Computed properties of AuCd2 (Immm)

AuCd2 was built from AuAg2 (Immm) by replacing Ag by Cd.

Method
PBEsol: plane-wave DFT (VASP), gave the structure
HSE06: hybrid DFT (VASP), at the PBEsol geometry
PET-OMat-S: machine-learned potential, relaxed for itself
r2SCAN: meta-GGA DFT (VASP), relaxed for itself

Computing times, on virtual CPUs of a shared Intel Xeon server
Method | k-points | One run
PBEsol (VASP) | 14×14×14 | 2.5 min on 1 CPU
r2SCAN (VASP) | 14×14×14 | 2.4 min on 8 CPUs
HSE06 (VASP) | 12×12×12 | 35 min on 16 CPUs
PET-OMat-S | n/a | under 1 s on 1 CPU
One run is the wall time to compute the 3-atom cell from scratch, at fixed geometry with those k-points, plus any analysis of its bands, orbitals and charges, which differs between methods. HSE06 (VASP) takes its exact exchange from every second k-point along each axis.

The cell's proportions changed by 46% as it relaxed. The relaxed crystal lies within 0.1 Å of the higher symmetry I4/mmm. In a test of crystals so near a higher symmetry, about one in twenty had stopped over 1 meV per atom short of its minimum. The Fermi velocity is from interpolated bands, which at times puts it 10 to 20% too low. HSE06 tends to make a metal's bands too wide and its moments too large, so a GGA is often nearer to measurement. The density of states is a broadened average over interpolated bands, and can be 20% or more from the value at the Fermi level itself.

Structure
The crystal is orthorhombic (Immm). Its primitive cell in POSCAR format:
AuCd2
1.0
-3.6303 0 0
0 3.5674 0
1.8152 -1.7837 -4.4337
Cd Au
2 1
Direct
0.6635 0.6635 0.3271
0.3365 0.3365 0.6729
0 0 0

Properties
Formation energy (eV/atom): PBEsol gives −0.121, PET-OMat-S gives −0.139
Volume per atom (Å³): PBEsol gives 19.14, PET-OMat-S gives 20.57, r2SCAN gives 19.86
Density of states at E_F (states/eV per atom): PBEsol gives 0.29, HSE06 gives 0.25, r2SCAN gives 0.30
Highest phonon at Γ (cm⁻¹): PBEsol gives 148, PET-OMat-S gives 138
Mean Fermi velocity (10⁵ m/s): PBEsol gives 12.7, HSE06 gives 14.8, r2SCAN gives 13.0

It has no band gap in PBEsol. It has none in HSE06 either. PBEsol in the program GPAW has no result, as its relaxation didn't settle in 14 steps. Local-orbital optB88-vdW in the program SIESTA has no result, as it relaxes the crystal to another structure.

Stability
At 0 K, PBEsol finds almost no stiffness against one strain.